Relaxed structures: GaAl2As2Sb

One point defect at a time was put into GaAl2As2Sb: Al vacancy; As vacancy; Al-on-Sb antisite. The perfect cell has 30 atoms. Its lattice was held, and the atoms relaxed.

A neutral Al vacancy in GaAl2As2Sb (Imm2), 30-atom cell, relaxed in r2SCAN:
29
Lattice="-6.1923 6.1903 -2.9133 6.1923 6.1903 2.9133 8.2565 0 -5.8266" pbc="T T T"
Ga 2.088 6.229 -8.523
Al 4.108 8.347 -5.957
Al 4.16 3.94 -5.832
Sb -0.004 6.405 -4.555
Sb 4.14 6.181 -4.382
Sb 8.236 6.176 -4.383
As 4.115 10.279 -4.394
As 8.287 10.282 -4.355
As 4.213 2.036 -4.245
As 8.162 2.039 -4.24
Al 2.079 2.185 -3.03
Al 2.033 10.19 -3.019
Al 6.186 10.268 -3.023
Ga -2.012 6.195 -2.813
Ga 2.023 6.21 -2.812
Ga 6.196 6.158 -2.717
Ga 10.304 6.227 -2.71
As 6.182 4.047 -1.482
As 2.029 4.104 -1.464
As -2.054 8.277 -1.477
As 2.067 8.275 -1.459
As 6.176 8.328 -1.466
As -2.043 4.101 -1.443
Al 4.143 4.019 -0.114
Al 0.002 8.365 -0.079
Al 4.13 8.365 -0.064
Al 0.001 3.919 -0.008
Sb 8.251 6.2 1.44
Sb 4.135 6.183 1.476

A neutral Al vacancy in GaAl2As2Sb (Imm2), 30-atom cell, relaxed in PBEsol:
29
Lattice="-6.1853 6.1774 -2.9069 6.1853 6.1774 2.9069 8.2471 0 -5.8139" pbc="T T T"
Ga 2.102 6.224 -8.48
Al 4.083 8.332 -5.952
Al 4.173 3.92 -5.805
Al 8.248 3.893 -5.804
Sb -0.006 6.513 -4.632
Sb 4.129 6.168 -4.37
Sb 8.221 6.16 -4.367
As 4.105 10.258 -4.378
As 8.285 10.257 -4.329
As 4.285 2.023 -4.18
As 8.074 2.027 -4.17
Al 2.099 2.183 -3.03
Al 2.002 10.169 -3.026
Al 6.178 10.275 -2.998
Ga -1.979 6.185 -2.835
Ga 1.989 6.199 -2.817
Ga 6.186 6.126 -2.689
Ga 10.294 6.221 -2.695
As 6.169 3.935 -1.559
As 2.02 4.101 -1.461
As -2.068 8.258 -1.485
As 2.06 8.256 -1.455
As 6.178 8.308 -1.464
As -2.029 4.105 -1.443
Al 4.158 4.015 -0.133
Al -0.01 8.349 -0.08
Al 4.133 8.341 -0.056
Sb 8.24 6.185 1.433
Sb 4.141 6.16 1.483

A neutral Al vacancy in GaAl2As2Sb (Imm2), 30-atom cell, relaxed in r2SCAN+D3(BJ)-ATM:
29
Lattice="-6.1692 6.1668 -2.902 6.1692 6.1668 2.902 8.2257 0 -5.804" pbc="T T T"
Ga 2.084 6.206 -8.483
Al 4.087 8.315 -5.935
Al 4.152 3.921 -5.804
Sb -0.006 6.412 -4.563
Sb 4.124 6.157 -4.365
Sb 8.204 6.152 -4.363
As 4.098 10.238 -4.376
As 8.26 10.24 -4.333
As 4.218 2.025 -4.213
As 8.111 2.029 -4.208
Al 2.076 2.178 -3.019
Al 2.018 10.151 -3.012
Al 6.163 10.235 -3.009
Ga -1.999 6.173 -2.809
Ga 2.007 6.188 -2.804
Ga 6.172 6.131 -2.699
Ga 10.268 6.204 -2.697
As 6.157 4.007 -1.495
As 2.017 4.091 -1.459
As -2.051 8.246 -1.474
As 2.059 8.244 -1.453
As 6.156 8.298 -1.46
As -2.032 4.089 -1.439
Al 4.131 4.004 -0.12
Al 0 8.333 -0.079
Al 4.117 8.332 -0.063
Al -0.001 3.9 -0.002
Sb 8.219 6.175 1.433
Sb 4.123 6.157 1.471

A neutral As vacancy in GaAl2As2Sb (Imm2), 30-atom cell, relaxed in r2SCAN:
29
Lattice="-6.1923 6.1903 -2.9133 6.1923 6.1903 2.9133 8.2565 0 -5.8266" pbc="T T T"
Al 4.145 8.367 -5.916
Al 3.887 3.809 -5.63
As 8.287 2.063 -4.427
Sb 4.104 6.171 -4.381
As 4.098 10.304 -4.402
As 8.248 10.308 -4.395
Sb -0.041 6.091 -4.315
Sb 8.354 6.194 -4.336
Al 2.315 2.329 -3.377
Al 6.155 10.166 -3.052
Al 2.076 10.219 -2.991
Ga -6.16 6.19 -2.902
Al 6.473 2.106 -2.791
Ga 6.209 6.2 -2.841
Ga -2.169 6.12 -2.732
Ga 2.087 6.228 -2.735
Ga 10.316 6.455 -2.504
Sb 2.122 0.134 -1.626
As 2.057 4.068 -1.536
As 6.155 4.121 -1.463
As -2.064 8.249 -1.469
As 6.218 8.266 -1.481
As 2.066 8.313 -1.432
As -2.21 4.036 -1.319
Al -0.02 4.032 -0.108
Al 4.066 4.006 -0.075
Al -0.009 8.348 -0.059
Al 4.146 8.358 -0.034
Sb 4.039 6.187 1.495

A neutral As vacancy in GaAl2As2Sb (Imm2), 30-atom cell, relaxed in PBEsol:
29
Lattice="-6.1853 6.1774 -2.9069 6.1853 6.1774 2.9069 8.2471 0 -5.8139" pbc="T T T"
Al 4.129 8.362 -5.91
Al 3.899 3.794 -5.62
As 8.259 2.057 -4.417
Sb 4.103 6.163 -4.379
As 4.094 10.304 -4.395
As 8.247 10.294 -4.386
Sb -0.042 6.068 -4.303
Sb 8.385 6.185 -4.293
Al 2.36 2.314 -3.399
Al 6.152 10.132 -3.042
Al 2.062 10.187 -2.998
Al 6.36 2.078 -2.853
Ga -6.156 6.185 -2.905
Ga 6.209 6.174 -2.839
Ga -2.175 6.099 -2.734
Ga 2.091 6.219 -2.729
Ga 10.319 6.513 -2.41
Sb 2.116 0.138 -1.641
As 2.057 4.048 -1.551
As 6.131 4.097 -1.474
As -2.063 8.223 -1.467
As 6.234 8.23 -1.472
As 2.072 8.295 -1.42
As -2.205 4.036 -1.304
Al -0.006 4.03 -0.104
Al 4.054 4.001 -0.073
Al -0.008 8.324 -0.05
Al 4.159 8.34 -0.025
Sb 4.004 6.177 1.516

A neutral As vacancy in GaAl2As2Sb (Imm2), 30-atom cell, relaxed in r2SCAN+D3(BJ)-ATM:
29
Lattice="-6.1692 6.1668 -2.902 6.1692 6.1668 2.902 8.2257 0 -5.804" pbc="T T T"
Al 4.102 8.35 -5.906
Al 3.903 3.853 -5.631
As 8.212 2.054 -4.394
As 4.103 10.275 -4.375
As 8.218 10.29 -4.375
Sb -0.023 6.084 -4.316
Sb 4.116 6.18 -4.342
Sb 8.414 6.233 -4.191
Al 2.201 2.351 -3.228
Al 6.059 1.943 -3.149
Al 2.017 10.146 -3.059
Al 6.141 10.114 -3.004
Ga -6.094 6.2 -2.892
Ga 6.208 6.123 -2.781
Ga -2.13 6.086 -2.739
Ga 2.081 6.24 -2.724
Ga 10.517 6.474 -2.398
As 6.096 3.953 -1.585
As 2.031 4.11 -1.475
As -2.064 8.204 -1.46
As 6.175 8.211 -1.454
As 2.052 8.311 -1.418
As -2.172 4.051 -1.281
Al 4.091 3.962 -0.106
Al -0.002 4.058 -0.019
Al -0.011 8.319 -0.034
Al 4.125 8.354 -0.014
Sb 8.298 6.259 1.254
Sb 4.098 6.145 1.444

A neutral Al-on-Sb antisite in GaAl2As2Sb (Imm2), 30-atom cell, relaxed in r2SCAN:
30
Lattice="-6.1923 6.1903 -2.9133 6.1923 6.1903 2.9133 8.2565 0 -5.8266" pbc="T T T"
Ga 2.057 6.19 -8.6
Al 4.125 4.064 -5.896
Al 4.125 8.317 -5.896
Al 4.129 6.19 -4.512
As 4.124 2.097 -4.379
As 8.26 2.104 -4.395
Sb -4.093 6.19 -4.382
Sb 0.185 6.19 -4.382
Sb 8.088 6.19 -4.353
As 4.124 10.284 -4.379
As 8.26 10.276 -4.395
Al 2.077 2.187 -2.984
Al 6.206 2.178 -3.009
Al 2.077 10.194 -2.984
Al 6.206 10.202 -3.009
Ga -1.973 6.19 -2.793
Ga 10.235 6.19 -2.75
Ga 2.306 6.19 -2.683
Ga 5.952 6.19 -2.681
As -2.062 4.117 -1.471
As -2.062 8.263 -1.471
As 2.07 4.099 -1.422
As 6.185 4.084 -1.437
As 2.07 8.281 -1.422
As 6.185 8.296 -1.437
Al -0.03 4.029 -0.082
Al 4.132 3.993 -0.056
Al -0.03 8.352 -0.082
Al 4.132 8.388 -0.056
Sb 4.079 6.19 1.454

A neutral Al-on-Sb antisite in GaAl2As2Sb (Imm2), 30-atom cell, relaxed in PBEsol:
30
Lattice="-6.1853 6.1774 -2.9069 6.1853 6.1774 2.9069 8.2471 0 -5.8139" pbc="T T T"
Ga 2.054 6.177 -8.584
Al 4.12 4.058 -5.892
Al 4.12 8.297 -5.892
Al 4.126 6.177 -4.48
As 4.121 2.098 -4.37
As 8.249 2.094 -4.383
Sb -4.091 6.177 -4.374
Sb 0.177 6.177 -4.365
As 4.121 10.257 -4.37
As 8.249 10.26 -4.383
Sb 8.085 6.177 -4.333
Al 2.074 2.187 -2.974
Al 6.197 2.172 -2.996
Al 2.074 10.168 -2.974
Al 6.197 10.182 -2.996
Ga -1.975 6.177 -2.794
Ga 2.299 6.177 -2.693
Ga 5.943 6.177 -2.689
Ga 10.225 6.177 -2.749
As -2.06 4.114 -1.467
As -2.06 8.24 -1.467
As 2.066 4.098 -1.418
As 6.184 4.082 -1.435
As 2.066 8.257 -1.418
As 6.184 8.273 -1.435
Al -0.028 4.025 -0.077
Al 4.13 3.986 -0.06
Al -0.028 8.33 -0.077
Al 4.13 8.369 -0.06
Sb 4.077 6.177 1.451

A neutral Al-on-Sb antisite in GaAl2As2Sb (Imm2), 30-atom cell, relaxed in r2SCAN+D3(BJ)-ATM:
30
Lattice="-6.1692 6.1668 -2.902 6.1692 6.1668 2.902 8.2257 0 -5.804" pbc="T T T"
Ga 2.05 6.167 -8.567
Al 4.11 4.047 -5.874
Al 4.11 8.287 -5.874
Al 4.113 6.167 -4.498
As 4.109 2.089 -4.362
As 8.23 2.097 -4.378
Sb -4.077 6.167 -4.366
Sb 0.192 6.167 -4.364
As 4.109 10.245 -4.362
As 8.23 10.237 -4.378
Sb 8.051 6.167 -4.334
Al 2.069 2.179 -2.972
Al 6.184 2.17 -2.998
Al 2.069 10.154 -2.972
Al 6.184 10.164 -2.998
Ga -1.962 6.167 -2.785
Ga 2.306 6.167 -2.672
Ga 5.921 6.167 -2.669
Ga 10.192 6.167 -2.741
As -2.054 4.103 -1.465
As -2.054 8.23 -1.465
As 2.062 4.084 -1.415
As 6.162 4.069 -1.431
As 2.062 8.249 -1.415
As 6.162 8.265 -1.431
Al -0.03 4.015 -0.081
Al 4.116 3.977 -0.055
Al -0.03 8.319 -0.081
Al 4.116 8.356 -0.055
Sb 4.062 6.167 1.449
